Relaxed structures: BaPd2As2

Biaxial strain was applied to BaPd2As2 in the (001) plane. Positive strain is tensile. Indices refer to the conventional cell of the ordered crystal (I4/mmm). The atoms and the rest of the lattice relaxed, so that the only stress is the imposed one.

BaPd2As2 (I4/mmm), +1.2% biaxial strain in the (001) plane, relaxed in PBEsol (GPAW) (doubtful):
{"group": "I4/mmm", "cell": {"a": 4.507, "c": 10.313}, "sites": [["As", "4e", 0, 0, 0.3689], ["Ba", "2a", 0, 0, 0], ["Pd", "4d", 0, 0.5, 0.25]]}

BaPd2As2 (I4/mmm), +2.4% biaxial strain in the (001) plane, relaxed in PBEsol (GPAW) (doubtful):
{"group": "I4/mmm", "cell": {"a": 4.561, "c": 10.176}, "sites": [["As", "4e", 0, 0, 0.3681], ["Ba", "2a", 0, 0, 0], ["Pd", "4d", 0, 0.5, 0.25]]}

BaPd2As2 (I4/mmm), +3.6% biaxial strain in the (001) plane, relaxed in PBEsol (GPAW) (doubtful):
{"group": "I4/mmm", "cell": {"a": 4.614, "c": 10.045}, "sites": [["As", "4e", 0, 0, 0.3675], ["Ba", "2a", 0, 0, 0], ["Pd", "4d", 0, 0.5, 0.25]]}

BaPd2As2 (I4/mmm), +3.6% biaxial strain in the (001) plane, other dimensions held, relaxed in PBEsol (GPAW) (doubtful):
{"group": "I4/mmm", "cell": {"a": 4.614, "c": 10.456}, "sites": [["As", "4e", 0, 0, 0.3635], ["Ba", "2a", 0, 0, 0], ["Pd", "4d", 0, 0.5, 0.25]]}
